Relaxed structures: InGa2N3

One point defect at a time was put into InGa2N3: N vacancy (next to 1 Ga and 3 In); Ga vacancy (site 1 of 2); In vacancy. The perfect cell has 36 atoms. Its lattice was held, and the atoms relaxed.

A neutral N vacancy (next to 1 Ga and 3 In) in InGa2N3 (P63mc), 36-atom cell, relaxed in PBEsol (VASP):
{"group": "P31m", "cell": {"a": 5.705, "c": 16.22}, "sites": [["Ga", "1a", 0, 0, 0.4939], ["Ga", "1a", 0, 0, 0.8498], ["Ga", "2b", "1/3", "2/3", 0.4962], ["Ga", "2b", "1/3", "2/3", 0.8343], ["Ga", "3c", 0, 0.6641, 0.9959], ["Ga", "3c", 0, 0.6663, 0.3382], ["In", "1a", 0, 0, 0.1663], ["In", "2b", "1/3", "2/3", 0.1668], ["In", "3c", 0, 0.6968, 0.6666], ["N", "1a", 0, 0, 0.0299], ["N", "1a", 0, 0, 0.3743], ["N", "2b", "1/3", "2/3", 0.0313], ["N", "2b", "1/3", "2/3", 0.3756], ["N", "2b", "1/3", "2/3", 0.7159], ["N", "3c", 0, 0.6652, 0.873], ["N", "3c", 0, 0.6668, 0.2192], ["N", "3c", 0, 0.6672, 0.5324]]}

A neutral Ga vacancy (site 1 of 2) in InGa2N3 (P63mc), 36-atom cell, spin-polarized, relaxed in PBEsol (VASP):
{"group": "P31m", "cell": {"a": 5.705, "c": 16.22}, "sites": [["Ga", "1a", 0, 0, 0.4951], ["Ga", "2b", "1/3", "2/3", 0.4944], ["Ga", "2b", "1/3", "2/3", 0.8329], ["Ga", "3c", 0, 0.6629, 0.9954], ["Ga", "3c", 0, 0.6681, 0.3381], ["In", "1a", 0, 0, 0.1633], ["In", "2b", "1/3", "2/3", 0.1679], ["In", "3c", 0, 0.6752, 0.6652], ["N", "1a", 0, 0, 0.029], ["N", "1a", 0, 0, 0.375], ["N", "1a", 0, 0, 0.7213], ["N", "2b", "1/3", "2/3", 0.0359], ["N", "2b", "1/3", "2/3", 0.374], ["N", "2b", "1/3", "2/3", 0.7154], ["N", "3c", 0, 0.6023, 0.8802], ["N", "3c", 0, 0.6656, 0.5308], ["N", "3c", 0, 0.6699, 0.2195]]}

A neutral In vacancy in InGa2N3 (P63mc), 36-atom cell, spin-polarized, relaxed in PBEsol (VASP):
{"group": "P31m", "cell": {"a": 5.705, "c": 16.22}, "sites": [["Ga", "1a", 0, 0, 0.3389], ["Ga", "1a", 0, 0, 0.9961], ["Ga", "2b", "1/3", "2/3", 0.3381], ["Ga", "2b", "1/3", "2/3", 0.995], ["Ga", "3c", 0, 0.3289, 0.8374], ["Ga", "3c", 0, 0.3347, 0.496], ["In", "2b", "1/3", "2/3", 0.6651], ["In", "3c", 0, 0.3331, 0.1667], ["N", "1a", 0, 0, 0.2198], ["N", "1a", 0, 0, 0.5203], ["N", "1a", 0, 0, 0.8767], ["N", "2b", "1/3", "2/3", 0.2194], ["N", "2b", "1/3", "2/3", 0.5322], ["N", "2b", "1/3", "2/3", 0.8749], ["N", "3c", 0, 0.3314, 0.7198], ["N", "3c", 0, 0.3339, 0.0329], ["N", "3c", 0, 0.3348, 0.3747]]}
